Relaxed structures: ZrTiTe4

In ZrTiTe4, one Ti atom in 4 was replaced by Fe or Ga. All runs used one cell of 24 atoms, in which the atoms and the lattice relaxed.

ZrTiTe4 (P2/m), relaxed in r2SCAN+rVV10:
{"group": "P2/m", "cell": {"a": 6.643, "b": 3.891, "c": 6.75, "beta": 90.0}, "sites": [["Te", "2m", 0.2558, 0, 0.6562], ["Te", "2n", 0.2653, 0.5, 0.1771], ["Ti", "1f", 0, 0.5, 0.5], ["Zr", "1a", 0, 0, 0]]}

Fe substituting for Ti in ZrTiTe4 (P2/m), 1 in 4, spin-polarized, relaxed in r2SCAN+rVV10:
{"group": "C2/m", "cell": {"a": 13.239, "b": 15.639, "c": 9.438, "beta": 134.44}, "sites": [["Fe", "2c", 0, 0, 0.5], ["Te", "4i", 0.2055, 0, 0.1759], ["Te", "4i", 0.2064, 0.5, 0.1776], ["Te", "8j", 0.0485, 0.1263, 0.3446], ["Te", "8j", 0.0504, 0.3756, 0.344], ["Te", "8j", 0.2053, 0.2496, 0.1771], ["Ti", "2d", 0, 0.5, 0.5], ["Ti", "4h", 0, 0.2518, 0.5], ["Zr", "8j", 0.2488, 0.125, 0.9973]]}

Fe substituting for Ti in ZrTiTe4 (P2/m), 1 in 4, spin-polarized, relaxed in rVV10:
{"group": "C2/m", "cell": {"a": 13.322, "b": 15.659, "c": 9.474, "beta": 134.39}, "sites": [["Fe", "2c", 0, 0, 0.5], ["Te", "4i", 0.2032, 0, 0.1744], ["Te", "4i", 0.2107, 0.5, 0.188], ["Te", "8j", 0.0504, 0.1222, 0.3502], ["Te", "8j", 0.0511, 0.3755, 0.3419], ["Te", "8j", 0.2028, 0.2488, 0.1769], ["Ti", "2d", 0, 0.5, 0.5], ["Ti", "4h", 0, 0.2523, 0.5], ["Zr", "8j", 0.2482, 0.1246, 0.9943]]}

Ga substituting for Ti in ZrTiTe4 (P2/m), 1 in 4, relaxed in r2SCAN+rVV10:
{"group": "C2/m", "cell": {"a": 13.252, "b": 15.666, "c": 9.482, "beta": 134.17}, "sites": [["Ga", "2d", 0, 0.5, 0.5], ["Te", "4i", 0.1972, 0, 0.1636], ["Te", "4i", 0.2068, 0.5, 0.1767], ["Te", "8j", 0.0451, 0.3719, 0.3403], ["Te", "8j", 0.0524, 0.1242, 0.3465], ["Te", "8j", 0.2064, 0.2506, 0.1783], ["Ti", "2c", 0, 0, 0.5], ["Ti", "4h", 0, 0.2461, 0.5], ["Zr", "8j", 0.2481, 0.1254, 0.9989]]}

Ga substituting for Ti in ZrTiTe4 (P2/m), 1 in 4, relaxed in rVV10:
{"group": "C2/m", "cell": {"a": 13.207, "b": 15.856, "c": 9.551, "beta": 133.73}, "sites": [["Ga", "2c", 0, 0, 0.5], ["Te", "4i", 0.1902, 0.5, 0.1558], ["Te", "4i", 0.2042, 0, 0.176], ["Te", "8j", 0.0459, 0.1309, 0.338], ["Te", "8j", 0.0552, 0.3764, 0.3472], ["Te", "8j", 0.2041, 0.2494, 0.1778], ["Ti", "2d", 0, 0.5, 0.5], ["Ti", "4h", 0, 0.2553, 0.5], ["Zr", "8j", 0.2477, 0.3746, 0.9983]]}
